Relaxed structures: Pd5Al3

In Pd5Al3, one Al atom in 12 (8-fold site) was replaced by Ga or Sn. All runs used one cell of 32 atoms, in which the atoms and the lattice relaxed.

Pd5Al3 (Pbam), relaxed in r2SCAN:
{"group": "Pbam", "cell": {"a": 5.373, "b": 10.524, "c": 4.043}, "sites": [["Al", "2c", 0, 0.5, 0], ["Al", "4h", 0.1639, 0.8579, 0.5], ["Pd", "2a", 0, 0, 0], ["Pd", "4g", 0.096, 0.2678, 0], ["Pd", "4h", 0.1874, 0.6061, 0.5]]}

Pd5Al3 (Pbam), relaxed in HSE06:
{"group": "Pbam", "cell": {"a": 5.388, "b": 10.524, "c": 4.035}, "sites": [["Al", "2c", 0, 0.5, 0], ["Al", "4h", 0.1567, 0.8558, 0.5], ["Pd", "2a", 0, 0, 0], ["Pd", "4g", 0.101, 0.2698, 0], ["Pd", "4h", 0.1861, 0.6051, 0.5]]}

Ga substituting for Al (8-fold site) in Pd5Al3 (Pbam), 1 in 12, relaxed in r2SCAN:
{"group": "C2/m", "cell": {"a": 10.764, "b": 8.08, "c": 10.532, "beta": 90.2}, "sites": [["Al", "2d", 0, 0.5, 0.5], ["Al", "4i", 0.2498, 0.5, 0.9993], ["Al", "8j", 0.0818, 0.2502, 0.8578], ["Al", "8j", 0.1688, 0.2502, 0.3568], ["Ga", "2c", 0, 0, 0.5], ["Pd", "2a", 0, 0, 0], ["Pd", "2b", 0, 0.5, 0], ["Pd", "4i", 0.0476, 0, 0.267], ["Pd", "4i", 0.0479, 0.5, 0.2678], ["Pd", "4i", 0.2022, 0.5, 0.7666], ["Pd", "4i", 0.2025, 0, 0.7686], ["Pd", "4i", 0.248, 0.5, 0.4988], ["Pd", "8j", 0.0943, 0.2498, 0.6065], ["Pd", "8j", 0.1563, 0.2499, 0.1058]]}

Ga substituting for Al (8-fold site) in Pd5Al3 (Pbam), 1 in 12, relaxed in PBEsol:
{"group": "C2/m", "cell": {"a": 10.73, "b": 8.019, "c": 10.508, "beta": 90.17}, "sites": [["Al", "2d", 0, 0.5, 0.5], ["Al", "4i", 0.2498, 0.5, 0.9994], ["Al", "8j", 0.0829, 0.2501, 0.8574], ["Al", "8j", 0.1675, 0.25, 0.3566], ["Ga", "2c", 0, 0, 0.5], ["Pd", "2a", 0, 0, 0], ["Pd", "2b", 0, 0.5, 0], ["Pd", "4i", 0.0443, 0, 0.2652], ["Pd", "4i", 0.0447, 0.5, 0.2659], ["Pd", "4i", 0.2054, 0.5, 0.7648], ["Pd", "4i", 0.2056, 0, 0.7667], ["Pd", "4i", 0.2481, 0.5, 0.4988], ["Pd", "8j", 0.0952, 0.2497, 0.6065], ["Pd", "8j", 0.1554, 0.2499, 0.1059]]}

Ga substituting for Al (8-fold site) in Pd5Al3 (Pbam), 1 in 12, relaxed in HSE06:
{"group": "C2/m", "cell": {"a": 10.795, "b": 8.062, "c": 10.536, "beta": 90.24}, "sites": [["Al", "2d", 0, 0.5, 0.5], ["Al", "4i", 0.2498, 0.5, 0.9994], ["Al", "8j", 0.0781, 0.2501, 0.8558], ["Al", "8j", 0.1721, 0.2498, 0.3548], ["Ga", "2c", 0, 0, 0.5], ["Pd", "2a", 0, 0, 0], ["Pd", "2b", 0, 0.5, 0], ["Pd", "4i", 0.0499, 0, 0.2686], ["Pd", "4i", 0.0504, 0.5, 0.2698], ["Pd", "4i", 0.1998, 0.5, 0.7687], ["Pd", "4i", 0.2001, 0, 0.7704], ["Pd", "4i", 0.248, 0.5, 0.4987], ["Pd", "8j", 0.0939, 0.2502, 0.6057], ["Pd", "8j", 0.157, 0.2499, 0.1047]]}

Sn substituting for Al (8-fold site) in Pd5Al3 (Pbam), 1 in 12, relaxed in r2SCAN:
{"group": "C2/m", "cell": {"a": 10.82, "b": 8.13, "c": 10.594, "beta": 90.18}, "sites": [["Al", "2d", 0, 0.5, 0.5], ["Al", "4i", 0.2499, 0, 0.9988], ["Al", "8j", 0.0816, 0.2514, 0.1401], ["Al", "8j", 0.1692, 0.2506, 0.6468], ["Pd", "2a", 0, 0, 0], ["Pd", "2b", 0, 0.5, 0], ["Pd", "4i", 0.0478, 0, 0.7411], ["Pd", "4i", 0.0489, 0.5, 0.7328], ["Pd", "4i", 0.2017, 0, 0.2287], ["Pd", "4i", 0.2025, 0.5, 0.232], ["Pd", "4i", 0.2434, 0.5, 0.5049], ["Pd", "8j", 0.0974, 0.2556, 0.3892], ["Pd", "8j", 0.1568, 0.2507, 0.8956], ["Sn", "2c", 0, 0, 0.5]]}

Sn substituting for Al (8-fold site) in Pd5Al3 (Pbam), 1 in 12, relaxed in PBEsol:
{"group": "C2/m", "cell": {"a": 10.786, "b": 8.062, "c": 10.574, "beta": 90.29}, "sites": [["Al", "2d", 0, 0.5, 0.5], ["Al", "4i", 0.2499, 0, 0.9988], ["Al", "8j", 0.0829, 0.2513, 0.1406], ["Al", "8j", 0.1677, 0.2506, 0.647], ["Pd", "2a", 0, 0, 0], ["Pd", "2b", 0, 0.5, 0], ["Pd", "4i", 0.044, 0, 0.7425], ["Pd", "4i", 0.0452, 0.5, 0.7348], ["Pd", "4i", 0.2053, 0, 0.2306], ["Pd", "4i", 0.2062, 0.5, 0.2341], ["Pd", "4i", 0.2435, 0.5, 0.505], ["Pd", "8j", 0.0988, 0.2554, 0.3891], ["Pd", "8j", 0.1557, 0.2506, 0.8955], ["Sn", "2c", 0, 0, 0.5]]}

Sn substituting for Al (8-fold site) in Pd5Al3 (Pbam), 1 in 12, relaxed in HSE06:
{"group": "C2/m", "cell": {"a": 10.844, "b": 8.126, "c": 10.585, "beta": 90.02}, "sites": [["Al", "2d", 0, 0.5, 0.5], ["Al", "4i", 0.2498, 0, 0.0007], ["Al", "8j", 0.0776, 0.2513, 0.8578], ["Al", "8j", 0.173, 0.2504, 0.3511], ["Pd", "2a", 0, 0, 0], ["Pd", "2b", 0, 0.5, 0], ["Pd", "4i", 0.0512, 0, 0.2608], ["Pd", "4i", 0.0523, 0.5, 0.2695], ["Pd", "4i", 0.1985, 0, 0.7727], ["Pd", "4i", 0.199, 0.5, 0.7707], ["Pd", "4i", 0.2442, 0.5, 0.4958], ["Pd", "8j", 0.0964, 0.2559, 0.6098], ["Pd", "8j", 0.1578, 0.2506, 0.1033], ["Sn", "2c", 0, 0, 0.5]]}
